Orthorhombic MoSO6 from first principles

MoSO6 was built from MoTeO6 (Pmn21; itself made from MoO3 by substitution) by replacing Te by S.

The geometry is from rev-vdW-DF2 (VASP, 520 eV cutoff) under symmetry constraints.

Computing times, on virtual CPUs of a shared server
Method | k-points | One run
rev-vdW-DF2 (VASP) | 10×3×10 | 2.8 min on 12 CPUs
One run is the wall time to compute the 16-atom cell from scratch, at fixed geometry with those k-points, plus any analysis of its bands, orbitals and charges, which differs between methods.

An atom moved by 1.6 Å as the cell relaxed, so its bonds may not be those that it was built with. The cell's proportions changed by 55% as it relaxed. A machine-learned potential finds that this structure, once disturbed, distorts and gains at least 191 meV per atom. The formation energy's elemental references include the S8 molecule.

data_MoSO6
_symmetry_space_group_name_H-M 'Pmn21'
_symmetry_Int_Tables_number 31
_cell_length_a 3.082
_cell_length_b 17.072
_cell_length_c 4.169
_cell_angle_alpha 90
_cell_angle_beta 90
_cell_angle_gamma 90
loop_
_atom_site_label
_atom_site_fract_x
_atom_site_fract_y
_atom_site_fract_z
O1 0 0.0347 0.3851
O2 0 0.5462 0.3342
O3 0 0.3626 0.4963
O4 0 0.8123 0.9166
O5 0 0.1366 0.8922
O6 0 0.6929 0.437
Mo1 0 0.1322 0.3071
S1 0 0.6259 0.2315

Mo has 4 O at 1.70 to 1.87 Å; S has 4 O at 1.43 to 1.84 Å.

Formation energy (eV/atom): rev-vdW-DF2 gives −1.375
Volume per atom (Å³): rev-vdW-DF2 gives 13.71

It has no band gap in rev-vdW-DF2.